Relaxed structures: CaLa2ThN4

Films of CaLa2ThN4 with (100) faces were cut to different thicknesses. Each has the bulk's composition, and bare surfaces. Indices refer to the conventional cell of the ordered crystal (I4/mmm). The in-plane lattice was held at the bulk's, and all atoms relaxed.

CaLa2ThN4 (I4/mmm), relaxed in r2SCAN+D4:
{"group": "I4/mmm", "cell": {"a": 5.141, "c": 10.675}, "sites": [["Ca", "2a", 0, 0, 0], ["La", "4d", 0, 0.5, 0.25], ["N", "4c", 0, 0.5, 0], ["N", "4e", 0, 0, 0.2741], ["Th", "2b", 0, 0, 0.5]]}

The (100) surface of CaLa2ThN4 (I4/mmm), 5.1 Å film, relaxed in HSE06:
16
Lattice="10.6817 0 0 0 5.1361 0 0 0 15.5535" pbc="T T F"
La 2.726 0 6.493
La 7.955 0 6.493
N 0 0 6.567
Th 0 2.568 6.553
Ca 5.341 2.568 6.678
N 5.341 0 6.781
N 2.439 2.568 6.753
N 8.243 2.568 6.753
N 2.902 0 8.8
N 7.779 0 8.8
N 0 2.568 8.773
Ca 0 0 8.876
Th 5.341 0 9.001
N 5.341 2.568 8.987
La 2.614 2.568 9.06
La 8.067 2.568 9.06

The (100) surface of CaLa2ThN4 (I4/mmm), 5.1 Å film, relaxed in PBEsol:
16
Lattice="10.63 0 0 0 5.1081 0 0 0 15.5535" pbc="T T F"
La 2.721 0 6.489
La 7.909 0 6.489
Th 0 2.554 6.537
N 0 0 6.586
Ca 5.315 2.554 6.687
N 5.315 0 6.794
N 2.423 2.554 6.765
N 8.207 2.554 6.765
N 2.892 0 8.789
N 7.738 0 8.789
N 0 2.554 8.759
Ca 0 0 8.866
Th 5.315 0 9.016
N 5.315 2.554 8.967
La 2.594 2.554 9.064
La 8.036 2.554 9.064

The (100) surface of CaLa2ThN4 (I4/mmm), 5.1 Å film, relaxed in r2SCAN:
16
Lattice="10.7091 0 0 0 5.1523 0 0 0 15.5535" pbc="T T F"
La 2.739 0 6.483
La 7.97 0 6.483
Th 0 2.576 6.536
N 0 0 6.573
Ca 5.355 2.576 6.68
N 5.355 0 6.789
N 2.449 2.576 6.753
N 8.26 2.576 6.753
N 2.906 0 8.801
N 7.803 0 8.801
N 0 2.576 8.764
Ca 0 0 8.874
Th 5.355 0 9.017
N 5.355 2.576 8.98
La 2.616 2.576 9.07
La 8.093 2.576 9.07

The (100) surface of CaLa2ThN4 (I4/mmm), 5.1 Å film, relaxed in r2SCAN+D4:
16
Lattice="10.6769 0 0 0 5.1411 0 0 0 15.5535" pbc="T T F"
La 2.734 0 6.482
La 7.943 0 6.482
Th 0 2.571 6.531
N 0 0 6.57
Ca 5.338 2.571 6.682
N 5.338 0 6.793
N 2.446 2.571 6.752
N 8.231 2.571 6.752
N 2.892 0 8.802
N 7.785 0 8.802
N 0 2.571 8.761
Ca 0 0 8.871
Th 5.338 0 9.022
N 5.338 2.571 8.983
La 2.605 2.571 9.072
La 8.072 2.571 9.072

The (100) surface of CaLa2ThN4 (I4/mmm), 7.7 Å film, relaxed in HSE06:
24
Lattice="10.6817 0 0 0 5.1361 0 0 0 18.107" pbc="T T F"
La 2.7 0 6.478
La 7.982 0 6.478
N 0 0 6.629
Th 0 2.568 6.634
N 2.377 2.568 6.608
Ca 5.341 2.568 6.601
N 8.304 2.568 6.608
N 5.341 0 6.67
Ca 0 0 9.054
N 2.869 0 9.054
Th 5.341 0 9.054
N 7.812 0 9.054
N 0 2.568 9.054
La 2.708 2.568 9.054
N 5.341 2.568 9.054
La 7.974 2.568 9.054
N 5.341 0 11.437
N 0 0 11.478
Th 0 2.568 11.473
N 2.377 2.568 11.499
Ca 5.341 2.568 11.506
N 8.304 2.568 11.499
La 2.7 0 11.629
La 7.982 0 11.629

The (100) surface of CaLa2ThN4 (I4/mmm), 7.7 Å film, relaxed in PBEsol:
24
Lattice="10.63 0 0 0 5.1081 0 0 0 18.107" pbc="T T F"
La 2.691 0 6.484
La 7.939 0 6.484
Th 0 2.554 6.632
N 2.369 2.554 6.624
Ca 5.315 2.554 6.62
N 8.26 2.554 6.624
N 0 0 6.657
N 5.315 0 6.684
Ca 0 0 9.054
N 2.852 0 9.054
Th 5.315 0 9.054
N 7.778 0 9.054
N 0 2.554 9.054
La 2.687 2.554 9.054
N 5.315 2.554 9.054
La 7.943 2.554 9.054
N 0 0 11.45
N 5.315 0 11.423
Th 0 2.554 11.475
N 2.369 2.554 11.483
Ca 5.315 2.554 11.487
N 8.26 2.554 11.483
La 2.691 0 11.623
La 7.939 0 11.623

The (100) surface of CaLa2ThN4 (I4/mmm), 7.7 Å film, relaxed in r2SCAN:
24
Lattice="10.7091 0 0 0 5.1523 0 0 0 18.107" pbc="T T F"
La 2.71 0 6.462
La 7.999 0 6.462
N 0 0 6.634
Th 0 2.576 6.618
N 2.388 2.576 6.6
Ca 5.355 2.576 6.599
N 8.321 2.576 6.6
N 5.355 0 6.668
Ca 0 0 9.054
N 2.871 0 9.054
Th 5.355 0 9.054
N 7.838 0 9.054
N 0 2.576 9.054
La 2.708 2.576 9.054
N 5.355 2.576 9.054
La 8.001 2.576 9.054
N 5.355 0 11.439
N 0 0 11.473
Th 0 2.576 11.489
N 2.388 2.576 11.507
Ca 5.355 2.576 11.508
N 8.321 2.576 11.507
La 2.71 0 11.646
La 7.999 0 11.646

The (100) surface of CaLa2ThN4 (I4/mmm), 7.7 Å film, relaxed in r2SCAN+D4:
24
Lattice="10.6769 0 0 0 5.1411 0 0 0 18.107" pbc="T T F"
La 2.705 0 6.46
La 7.972 0 6.46
N 0 0 6.637
Th 0 2.571 6.618
N 2.387 2.571 6.601
Ca 5.338 2.571 6.6
N 8.289 2.571 6.601
N 5.338 0 6.669
Ca 0 0 9.054
N 2.86 0 9.054
Th 5.338 0 9.054
N 7.817 0 9.054
N 0 2.571 9.054
La 2.699 2.571 9.054
N 5.338 2.571 9.054
La 7.978 2.571 9.054
N 5.338 0 11.438
N 0 0 11.47
Th 0 2.571 11.489
N 2.387 2.571 11.506
Ca 5.338 2.571 11.507
N 8.289 2.571 11.506
La 2.705 0 11.647
La 7.972 0 11.647

The (100) surface of CaLa2ThN4 (I4/mmm), 10.2 Å film, relaxed in HSE06:
32
Lattice="10.6817 0 0 0 5.1361 0 0 0 20.6606" pbc="T T F"
La 2.713 0 6.453
La 7.969 0 6.453
N 0 0 6.586
Th 0 2.568 6.588
Ca 5.341 2.568 6.621
N 5.341 0 6.696
N 2.417 2.568 6.66
N 8.264 2.568 6.66
N 2.916 0 8.865
N 7.766 0 8.865
N 0 2.568 8.907
Ca 0 0 8.998
Th 5.341 0 9.007
La 2.669 2.568 9.03
La 8.013 2.568 9.03
N 5.341 2.568 9.07
N 0 0 11.59
La 2.672 0 11.63
La 8.009 0 11.63
Th 0 2.568 11.654
Ca 5.341 2.568 11.663
N 5.341 0 11.753
N 2.425 2.568 11.796
N 8.256 2.568 11.796
Ca 0 0 14.039
N 2.923 0 14.001
N 7.758 0 14.001
N 0 2.568 13.964
Th 5.341 0 14.073
N 5.341 2.568 14.074
La 2.628 2.568 14.207
La 8.053 2.568 14.207

The (100) surface of CaLa2ThN4 (I4/mmm), 10.2 Å film, relaxed in PBEsol:
32
Lattice="10.63 0 0 0 5.1081 0 0 0 20.6606" pbc="T T F"
La 2.709 0 6.467
La 7.921 0 6.467
N 0 0 6.624
Th 0 2.554 6.588
N 5.315 0 6.726
N 2.406 2.554 6.692
Ca 5.315 2.554 6.657
N 8.224 2.554 6.692
N 2.899 0 8.856
N 7.731 0 8.856
N 0 2.554 8.912
Ca 0 0 8.994
Th 5.315 0 9.035
La 2.652 2.554 9.05
La 7.978 2.554 9.05
N 5.315 2.554 9.074
N 0 0 11.586
La 2.663 0 11.611
La 7.967 0 11.611
Th 0 2.554 11.626
N 5.315 0 11.749
Ca 5.315 2.554 11.666
N 2.416 2.554 11.804
N 8.214 2.554 11.804
N 0 2.554 13.934
Ca 0 0 14.004
N 2.909 0 13.968
N 7.721 0 13.968
N 5.315 2.554 14.036
Th 5.315 0 14.073
La 2.606 2.554 14.193
La 8.024 2.554 14.193

The (100) surface of CaLa2ThN4 (I4/mmm), 10.2 Å film, relaxed in r2SCAN:
32
Lattice="10.7091 0 0 0 5.1523 0 0 0 20.6606" pbc="T T F"
La 2.726 0 6.435
La 7.983 0 6.435
N 0 0 6.591
Th 0 2.576 6.567
Ca 5.355 2.576 6.62
N 5.355 0 6.696
N 2.43 2.576 6.652
N 8.279 2.576 6.652
N 2.918 0 8.858
N 7.791 0 8.858
N 0 2.576 8.898
Ca 0 0 8.988
Th 5.355 0 9.014
La 2.673 2.576 9.032
La 8.036 2.576 9.032
N 5.355 2.576 9.065
N 0 0 11.595
La 2.681 0 11.629
La 8.028 0 11.629
Th 0 2.576 11.647
Ca 5.355 2.576 11.672
N 5.355 0 11.762
N 2.436 2.576 11.802
N 8.273 2.576 11.802
Ca 0 0 14.041
N 2.925 0 14.009
N 7.784 0 14.009
N 0 2.576 13.964
Th 5.355 0 14.094
N 5.355 2.576 14.069
La 2.629 2.576 14.225
La 8.08 2.576 14.225

The (100) surface of CaLa2ThN4 (I4/mmm), 10.2 Å film, relaxed in r2SCAN+D4:
32
Lattice="10.6769 0 0 0 5.1411 0 0 0 20.6606" pbc="T T F"
La 2.721 0 6.439
La 7.955 0 6.439
N 0 0 6.596
Th 0 2.571 6.568
Ca 5.338 2.571 6.627
N 5.338 0 6.703
N 2.428 2.571 6.657
N 8.249 2.571 6.657
N 2.906 0 8.863
N 7.771 0 8.863
N 0 2.571 8.9
Ca 0 0 8.988
Th 5.338 0 9.022
La 2.664 2.571 9.036
La 8.013 2.571 9.036
N 5.338 2.571 9.071
N 0 0 11.589
La 2.674 0 11.624
La 8.003 0 11.624
Th 0 2.571 11.639
Ca 5.338 2.571 11.672
N 5.338 0 11.761
N 2.433 2.571 11.798
N 8.244 2.571 11.798
Ca 0 0 14.033
N 2.91 0 14.004
N 7.767 0 14.004
N 0 2.571 13.958
Th 5.338 0 14.092
N 5.338 2.571 14.065
La 2.617 2.571 14.222
La 8.06 2.571 14.222

The (100) surface of CaLa2ThN4 (I4/mmm), 12.8 Å film, relaxed in HSE06:
40
Lattice="10.6817 0 0 0 5.1361 0 0 0 23.2141" pbc="T T F"
La 2.711 0 6.456
La 7.971 0 6.456
N 0 0 6.612
Th 0 2.568 6.61
N 2.402 2.568 6.627
Ca 5.341 2.568 6.607
N 8.279 2.568 6.627
N 5.341 0 6.682
N 2.892 0 8.94
N 7.79 0 8.94
Ca 0 0 9.016
Th 5.341 0 9.028
N 0 2.568 8.969
La 2.685 2.568 9.028
La 7.997 2.568 9.028
N 5.341 2.568 9.053
N 0 0 11.607
La 2.665 0 11.607
N 5.341 0 11.607
La 8.016 0 11.607
Th 0 2.568 11.607
N 2.366 2.568 11.607
Ca 5.341 2.568 11.607
N 8.316 2.568 11.607
Ca 0 0 14.198
Th 5.341 0 14.186
N 0 2.568 14.245
La 2.685 2.568 14.186
N 5.341 2.568 14.161
La 7.997 2.568 14.186
N 2.892 0 14.274
N 7.79 0 14.274
N 5.341 0 16.532
N 0 0 16.603
Th 0 2.568 16.604
N 2.402 2.568 16.587
Ca 5.341 2.568 16.607
N 8.279 2.568 16.587
La 2.711 0 16.759
La 7.971 0 16.759

The (100) surface of CaLa2ThN4 (I4/mmm), 12.8 Å film, relaxed in PBEsol:
40
Lattice="10.63 0 0 0 5.1081 0 0 0 23.2141" pbc="T T F"
La 2.703 0 6.476
La 7.927 0 6.476
Th 0 2.554 6.618
Ca 5.315 2.554 6.643
N 0 0 6.657
N 5.315 0 6.712
N 2.393 2.554 6.661
N 8.237 2.554 6.661
N 2.874 0 8.939
N 7.756 0 8.939
Ca 0 0 9.027
Th 5.315 0 9.05
N 0 2.554 8.978
La 2.667 2.554 9.049
La 7.963 2.554 9.049
N 5.315 2.554 9.066
N 0 0 11.607
La 2.651 0 11.607
N 5.315 0 11.607
La 7.979 0 11.607
Th 0 2.554 11.607
N 2.356 2.554 11.607
Ca 5.315 2.554 11.607
N 8.274 2.554 11.607
N 5.315 2.554 14.148
Ca 0 0 14.187
Th 5.315 0 14.165
N 0 2.554 14.236
La 2.667 2.554 14.165
La 7.963 2.554 14.165
N 2.874 0 14.275
N 7.756 0 14.275
N 5.315 0 16.502
N 0 0 16.557
Th 0 2.554 16.596
N 2.393 2.554 16.554
Ca 5.315 2.554 16.572
N 8.237 2.554 16.554
La 2.703 0 16.738
La 7.927 0 16.738

The (100) surface of CaLa2ThN4 (I4/mmm), 12.8 Å film, relaxed in r2SCAN:
40
Lattice="10.7091 0 0 0 5.1523 0 0 0 23.2141" pbc="T T F"
La 2.722 0 6.431
La 7.987 0 6.431
N 0 0 6.61
Th 0 2.576 6.583
N 2.415 2.576 6.611
Ca 5.355 2.576 6.598
N 8.294 2.576 6.611
N 5.355 0 6.675
N 2.893 0 8.929
N 7.816 0 8.929
Ca 0 0 9.004
Th 5.355 0 9.026
N 0 2.576 8.954
La 2.688 2.576 9.021
N 5.355 2.576 9.045
La 8.021 2.576 9.021
N 0 0 11.607
La 2.67 0 11.607
N 5.355 0 11.607
La 8.039 0 11.607
Th 0 2.576 11.607
N 2.373 2.576 11.607
Ca 5.355 2.576 11.607
N 8.336 2.576 11.607
Ca 0 0 14.21
Th 5.355 0 14.188
La 2.688 2.576 14.193
N 5.355 2.576 14.169
La 8.021 2.576 14.193
N 2.893 0 14.285
N 7.816 0 14.285
N 0 2.576 14.26
N 5.355 0 16.539
N 0 0 16.605
Th 0 2.576 16.632
N 2.415 2.576 16.603
Ca 5.355 2.576 16.616
N 8.294 2.576 16.603
La 2.722 0 16.783
La 7.987 0 16.783

The (100) surface of CaLa2ThN4 (I4/mmm), 12.8 Å film, relaxed in r2SCAN+D4:
40
Lattice="10.6769 0 0 0 5.1411 0 0 0 23.2141" pbc="T T F"
La 2.718 0 6.436
La 7.959 0 6.436
N 0 0 6.618
Th 0 2.571 6.588
N 2.414 2.571 6.617
Ca 5.338 2.571 6.606
N 8.263 2.571 6.617
N 5.338 0 6.682
N 2.881 0 8.936
N 7.796 0 8.936
Ca 0 0 9.009
Th 5.338 0 9.034
N 0 2.571 8.958
La 2.679 2.571 9.027
La 7.998 2.571 9.027
N 5.338 2.571 9.053
N 0 0 11.607
La 2.662 0 11.607
N 5.338 0 11.607
La 8.015 0 11.607
Th 0 2.571 11.607
N 2.37 2.571 11.607
Ca 5.338 2.571 11.607
N 8.307 2.571 11.607
Ca 0 0 14.205
Th 5.338 0 14.18
La 2.679 2.571 14.187
N 5.338 2.571 14.161
La 7.998 2.571 14.187
N 2.881 0 14.278
N 7.796 0 14.278
N 0 2.571 14.256
N 5.338 0 16.532
N 0 0 16.596
Th 0 2.571 16.626
N 2.414 2.571 16.597
Ca 5.338 2.571 16.608
N 8.263 2.571 16.597
La 2.718 0 16.778
La 7.959 0 16.778
